Relaxed structures: BaSr2O3

The amount of Ca in BaSr2O3 was varied, by putting it in place of one Ba atom in cells of 54 and 30 atoms. In each cell the atoms and the lattice relaxed.

Ca substituting for Ba in BaSr2O3 (Immm), 11.1% Ca, relaxed in HSE06:
{"group": "Immm", "cell": {"a": 11.128, "b": 11.18, "c": 15.793}, "sites": [["Ba", "4e", 0.1689, 0.5, 0.5], ["Ba", "4i", 0, 0, 0.3318], ["Ba", "8m", 0.166, 0.5, 0.1667], ["Ca", "2a", 0, 0, 0], ["O", "2c", 0, 0, 0.5], ["O", "4f", 0.1682, 0.5, 0], ["O", "4h", 0, 0.3205, 0.5], ["O", "4i", 0, 0, 0.1558], ["O", "8l", 0, 0.321, 0.1664], ["O", "8m", 0.1665, 0.5, 0.3331], ["O", "8n", 0.1585, 0.1675, 0], ["O", "16o", 0.1663, 0.1769, 0.3348], ["Sr", "4g", 0, 0.3271, 0], ["Sr", "8l", 0, 0.3314, 0.3333], ["Sr", "8n", 0.1664, 0.1683, 0.5], ["Sr", "16o", 0.1652, 0.1663, 0.1642]]}

Ca substituting for Ba in BaSr2O3 (Immm), 11.1% Ca, relaxed in PBEsol:
{"group": "Immm", "cell": {"a": 11.052, "b": 11.109, "c": 15.689}, "sites": [["Ba", "4e", 0.1686, 0.5, 0.5], ["Ba", "4i", 0, 0, 0.3315], ["Ba", "8m", 0.1659, 0.5, 0.1667], ["Ca", "2a", 0, 0, 0], ["O", "2c", 0, 0, 0.5], ["O", "4f", 0.168, 0.5, 0], ["O", "4h", 0, 0.3203, 0.5], ["O", "4i", 0, 0, 0.1556], ["O", "8l", 0, 0.3209, 0.1665], ["O", "8m", 0.1664, 0.5, 0.3331], ["O", "8n", 0.1585, 0.1674, 0], ["O", "16o", 0.1664, 0.1769, 0.3348], ["Sr", "4g", 0, 0.3275, 0], ["Sr", "8l", 0, 0.3316, 0.3333], ["Sr", "8n", 0.1666, 0.1682, 0.5], ["Sr", "16o", 0.1652, 0.1661, 0.1642]]}

Ca substituting for Ba in BaSr2O3 (Immm), 11.1% Ca, relaxed in r2SCAN:
{"group": "Immm", "cell": {"a": 11.141, "b": 11.2, "c": 15.815}, "sites": [["Ba", "4e", 0.1687, 0.5, 0.5], ["Ba", "4i", 0, 0, 0.3315], ["Ba", "8m", 0.1659, 0.5, 0.1667], ["Ca", "2a", 0, 0, 0], ["O", "2c", 0, 0, 0.5], ["O", "4f", 0.168, 0.5, 0], ["O", "4h", 0, 0.32, 0.5], ["O", "4i", 0, 0, 0.1553], ["O", "8l", 0, 0.3206, 0.1665], ["O", "8m", 0.1664, 0.5, 0.3331], ["O", "8n", 0.1583, 0.1676, 0], ["O", "16o", 0.1664, 0.1774, 0.3347], ["Sr", "4g", 0, 0.3273, 0], ["Sr", "8l", 0, 0.3316, 0.3332], ["Sr", "8n", 0.1667, 0.1683, 0.5], ["Sr", "16o", 0.1652, 0.1661, 0.1642]]}

Ca substituting for Ba in BaSr2O3 (Immm), 20% Ca, relaxed in HSE06:
{"group": "C2/m", "cell": {"a": 12.271, "b": 11.132, "c": 9.072, "beta": 119.49}, "sites": [["Ba", "4i", 0.1027, 0.5, 0.4022], ["Ba", "4i", 0.1988, 0, 0.8029], ["Ca", "2a", 0, 0, 0], ["O", "2c", 0, 0, 0.5], ["O", "4h", 0, 0.3231, 0.5], ["O", "4i", 0.0972, 0.5, 0.8939], ["O", "4i", 0.1863, 0, 0.2774], ["O", "8j", 0.0969, 0.1683, 0.9071], ["O", "8j", 0.2004, 0.3223, 0.3007], ["Sr", "4g", 0, 0.3281, 0], ["Sr", "8j", 0.0972, 0.1668, 0.3943], ["Sr", "8j", 0.2042, 0.3338, 0.8018]]}

Ca substituting for Ba in BaSr2O3 (Immm), 20% Ca, relaxed in PBEsol:
{"group": "C2/m", "cell": {"a": 12.188, "b": 11.06, "c": 9.012, "beta": 119.48}, "sites": [["Ba", "4i", 0.1034, 0.5, 0.4033], ["Ba", "4i", 0.1991, 0, 0.8029], ["Ca", "2a", 0, 0, 0], ["O", "2c", 0, 0, 0.5], ["O", "4h", 0, 0.323, 0.5], ["O", "4i", 0.0966, 0.5, 0.8933], ["O", "4i", 0.1862, 0, 0.2767], ["O", "8j", 0.0969, 0.1683, 0.9071], ["O", "8j", 0.2005, 0.3222, 0.3007], ["Sr", "4g", 0, 0.3286, 0], ["Sr", "8j", 0.0972, 0.1665, 0.3943], ["Sr", "8j", 0.2038, 0.3338, 0.8019]]}

Ca substituting for Ba in BaSr2O3 (Immm), 20% Ca, relaxed in r2SCAN:
{"group": "C2/m", "cell": {"a": 12.285, "b": 11.149, "c": 9.083, "beta": 119.49}, "sites": [["Ba", "4i", 0.1036, 0.5, 0.4035], ["Ba", "4i", 0.199, 0, 0.8029], ["Ca", "2a", 0, 0, 0], ["O", "2c", 0, 0, 0.5], ["O", "4h", 0, 0.3226, 0.5], ["O", "4i", 0.0966, 0.5, 0.8934], ["O", "4i", 0.1858, 0, 0.2763], ["O", "8j", 0.0968, 0.1685, 0.9072], ["O", "8j", 0.2006, 0.3219, 0.3009], ["Sr", "4g", 0, 0.3286, 0], ["Sr", "8j", 0.0972, 0.1665, 0.3942], ["Sr", "8j", 0.2038, 0.3337, 0.8019]]}
